Relaxed structures: Hf4ZrCN4

In Hf4ZrCN4, one N atom in 20 (site 1 of 4) was replaced by O, S or As. All runs used one cell of 50 atoms, in which the atoms and the lattice relaxed.

Hf4ZrCN4 (I4mm), relaxed in r2SCAN:
{"group": "I4mm", "cell": {"a": 3.224, "c": 22.828}, "sites": [["C", "2a", 0, 0, 0.9001], ["Hf", "2a", 0, 0, 0.1991], ["Hf", "2a", 0, 0, 0.4], ["Hf", "2a", 0, 0, 0.801], ["Hf", "2a", 0, 0, 0.9994], ["N", "2a", 0, 0, 0.1], ["N", "2a", 0, 0, 0.2986], ["N", "2a", 0, 0, 0.4999], ["N", "2a", 0, 0, 0.7015], ["Zr", "2a", 0, 0, 0.6005]]}

Hf4ZrCN4 (I4mm), relaxed in PBEsol:
{"group": "I4mm", "cell": {"a": 3.205, "c": 22.683}, "sites": [["C", "2a", 0, 0, 0.9], ["Hf", "2a", 0, 0, 0.1993], ["Hf", "2a", 0, 0, 0.4], ["Hf", "2a", 0, 0, 0.8006], ["Hf", "2a", 0, 0, 0.9998], ["N", "2a", 0, 0, 0.1002], ["N", "2a", 0, 0, 0.2989], ["N", "2a", 0, 0, 0.4998], ["N", "2a", 0, 0, 0.701], ["Zr", "2a", 0, 0, 0.6003]]}

O substituting for N (site 1 of 4) in Hf4ZrCN4 (I4mm), 1 in 20, relaxed in r2SCAN:
{"group": "I4", "cell": {"a": 7.203, "c": 22.879}, "sites": [["C", "2a", 0, 0, 0.7], ["C", "8c", 0.1001, 0.7001, 0.2], ["Hf", "2a", 0, 0, 0.2006], ["Hf", "2a", 0, 0, 0.3977], ["Hf", "2a", 0, 0, 0.6042], ["Hf", "2a", 0, 0, 0.7984], ["Hf", "8c", 0.0995, 0.6995, 0.901], ["Hf", "8c", 0.1002, 0.6996, 0.7002], ["Hf", "8c", 0.1006, 0.6995, 0.1009], ["Hf", "8c", 0.1013, 0.6985, 0.2989], ["N", "2a", 0, 0, 0.1003], ["N", "2a", 0, 0, 0.3014], ["N", "2a", 0, 0, 0.8979], ["N", "8c", 0.0995, 0.7016, 0.3982], ["N", "8c", 0.0997, 0.7014, 0.5997], ["N", "8c", 0.1008, 0.6994, 0.8015], ["N", "8c", 0.1019, 0.6988, 0.0005], ["O", "2a", 0, 0, 0.4999], ["Zr", "2a", 0, 0, 0.9994], ["Zr", "8c", 0.1053, 0.6916, 0.499]]}

O substituting for N (site 1 of 4) in Hf4ZrCN4 (I4mm), 1 in 20, relaxed in PBEsol:
{"group": "I4", "cell": {"a": 7.161, "c": 22.725}, "sites": [["C", "2a", 0, 0, 0.7], ["C", "8c", 0.1001, 0.7001, 0.2001], ["Hf", "2a", 0, 0, 0.2005], ["Hf", "2a", 0, 0, 0.3977], ["Hf", "2a", 0, 0, 0.6035], ["Hf", "2a", 0, 0, 0.7989], ["Hf", "8c", 0.0999, 0.6995, 0.9006], ["Hf", "8c", 0.1003, 0.6997, 0.7002], ["Hf", "8c", 0.1005, 0.6995, 0.1005], ["Hf", "8c", 0.1009, 0.6989, 0.2993], ["N", "2a", 0, 0, 0.1004], ["N", "2a", 0, 0, 0.3009], ["N", "2a", 0, 0, 0.8985], ["N", "8c", 0.0997, 0.701, 0.3988], ["N", "8c", 0.0998, 0.7011, 0.6], ["N", "8c", 0.1005, 0.6997, 0.8011], ["N", "8c", 0.101, 0.6989, 0.0001], ["O", "2a", 0, 0, 0.4996], ["Zr", "2a", 0, 0, 0.9997], ["Zr", "8c", 0.1046, 0.6928, 0.4994]]}

S substituting for N (site 1 of 4) in Hf4ZrCN4 (I4mm), 1 in 20, relaxed in r2SCAN:
{"group": "I4", "cell": {"a": 7.248, "c": 23.012}, "sites": [["C", "2a", 0, 0, 0.5021], ["C", "8c", 0.1003, 0.7001, 0], ["Hf", "2a", 0, 0, 0.0007], ["Hf", "2a", 0, 0, 0.1933], ["Hf", "2a", 0, 0, 0.4076], ["Hf", "2a", 0, 0, 0.5989], ["Hf", "8c", 0.1002, 0.6993, 0.5007], ["Hf", "8c", 0.1008, 0.6998, 0.7003], ["Hf", "8c", 0.1016, 0.6978, 0.0984], ["Hf", "8c", 0.1019, 0.6996, 0.9017], ["N", "2a", 0, 0, 0.099], ["N", "2a", 0, 0, 0.698], ["N", "2a", 0, 0, 0.9002], ["N", "8c", 0.1001, 0.6991, 0.1972], ["N", "8c", 0.1003, 0.6984, 0.4009], ["N", "8c", 0.1011, 0.6992, 0.6015], ["N", "8c", 0.1068, 0.7034, 0.8004], ["S", "2a", 0, 0, 0.3001], ["Zr", "2a", 0, 0, 0.7993], ["Zr", "8c", 0.1088, 0.6795, 0.2989]]}

S substituting for N (site 1 of 4) in Hf4ZrCN4 (I4mm), 1 in 20, relaxed in PBEsol:
{"group": "I4", "cell": {"a": 7.205, "c": 22.854}, "sites": [["C", "2a", 0, 0, 0.5021], ["C", "8c", 0.1003, 0.7, 0], ["Hf", "2a", 0, 0, 0.0005], ["Hf", "2a", 0, 0, 0.1933], ["Hf", "2a", 0, 0, 0.407], ["Hf", "2a", 0, 0, 0.5995], ["Hf", "8c", 0.1003, 0.6993, 0.5007], ["Hf", "8c", 0.1011, 0.6983, 0.0988], ["Hf", "8c", 0.1014, 0.6999, 0.7], ["Hf", "8c", 0.1017, 0.6997, 0.9012], ["N", "2a", 0, 0, 0.0986], ["N", "2a", 0, 0, 0.6987], ["N", "2a", 0, 0, 0.9003], ["N", "8c", 0.1001, 0.6984, 0.1979], ["N", "8c", 0.1002, 0.6986, 0.401], ["N", "8c", 0.1009, 0.6995, 0.6011], ["N", "8c", 0.1064, 0.7033, 0.8], ["S", "2a", 0, 0, 0.2999], ["Zr", "2a", 0, 0, 0.7996], ["Zr", "8c", 0.1081, 0.6804, 0.2994]]}

As substituting for N (site 1 of 4) in Hf4ZrCN4 (I4mm), 1 in 20, relaxed in r2SCAN:
{"group": "I4", "cell": {"a": 7.272, "c": 23.043}, "sites": [["As", "2a", 0, 0, 0.4998], ["C", "2a", 0, 0, 0.703], ["C", "8c", 0.1003, 0.7001, 0.2001], ["Hf", "2a", 0, 0, 0.2007], ["Hf", "2a", 0, 0, 0.3916], ["Hf", "2a", 0, 0, 0.6084], ["Hf", "2a", 0, 0, 0.7994], ["Hf", "8c", 0.1002, 0.6991, 0.7009], ["Hf", "8c", 0.102, 0.6974, 0.2982], ["Hf", "8c", 0.1026, 0.6998, 0.8998], ["Hf", "8c", 0.1029, 0.6996, 0.102], ["N", "2a", 0, 0, 0.1002], ["N", "2a", 0, 0, 0.298], ["N", "2a", 0, 0, 0.8983], ["N", "8c", 0.1001, 0.6978, 0.3971], ["N", "8c", 0.1004, 0.6972, 0.6014], ["N", "8c", 0.1011, 0.6991, 0.8014], ["N", "8c", 0.1084, 0.7049, 0.0001], ["Zr", "2a", 0, 0, 0.9993], ["Zr", "8c", 0.1109, 0.6763, 0.4993]]}

As substituting for N (site 1 of 4) in Hf4ZrCN4 (I4mm), 1 in 20, relaxed in PBEsol:
{"group": "I4", "cell": {"a": 7.228, "c": 22.887}, "sites": [["As", "2a", 0, 0, 0.4997], ["C", "2a", 0, 0, 0.7031], ["C", "8c", 0.1003, 0.7, 0.2001], ["Hf", "2a", 0, 0, 0.2004], ["Hf", "2a", 0, 0, 0.3916], ["Hf", "2a", 0, 0, 0.6081], ["Hf", "2a", 0, 0, 0.7999], ["Hf", "8c", 0.1003, 0.699, 0.7009], ["Hf", "8c", 0.1016, 0.6978, 0.2986], ["Hf", "8c", 0.1028, 0.6997, 0.1014], ["Hf", "8c", 0.1028, 0.7, 0.8997], ["N", "2a", 0, 0, 0.1002], ["N", "2a", 0, 0, 0.2976], ["N", "2a", 0, 0, 0.8989], ["N", "8c", 0.1, 0.6975, 0.3978], ["N", "8c", 0.1002, 0.6976, 0.6013], ["N", "8c", 0.1009, 0.6993, 0.8011], ["N", "8c", 0.1085, 0.7048, 0.9998], ["Zr", "2a", 0, 0, 0.9995], ["Zr", "8c", 0.1101, 0.6765, 0.4996]]}
